Relaxed structures: HfZr3S8

Hydrostatic pressure was applied to HfZr3S8. The atoms and the lattice relaxed at each pressure.

HfZr3S8 (I-42m), at 0.5 GPa, relaxed in PBE (VASP):
{"group": "I-42m", "cell": {"a": 6.232, "c": 12.842}, "sites": [["Hf", "2b", 0, 0, 0.5], ["S", "8i", 0.2158, 0.2158, 0.8468], ["S", "8i", 0.2367, 0.2367, 0.6], ["Zr", "2a", 0, 0, 0], ["Zr", "4d", 0, 0.5, 0.25]]}

HfZr3S8 (I-42m), at 1 GPa, relaxed in PBE (VASP):
{"group": "I-42m", "cell": {"a": 6.223, "c": 12.808}, "sites": [["Hf", "2b", 0, 0, 0.5], ["S", "8i", 0.2167, 0.2167, 0.8473], ["S", "8i", 0.2369, 0.2369, 0.6003], ["Zr", "2a", 0, 0, 0], ["Zr", "4d", 0, 0.5, 0.25]]}

HfZr3S8 (I-42m), at 1.5 GPa, relaxed in PBE (VASP):
{"group": "I-42m", "cell": {"a": 6.213, "c": 12.777}, "sites": [["Hf", "2b", 0, 0, 0.5], ["S", "8i", 0.2178, 0.2178, 0.8478], ["S", "8i", 0.2371, 0.2371, 0.6007], ["Zr", "2a", 0, 0, 0], ["Zr", "4d", 0, 0.5, 0.25]]}
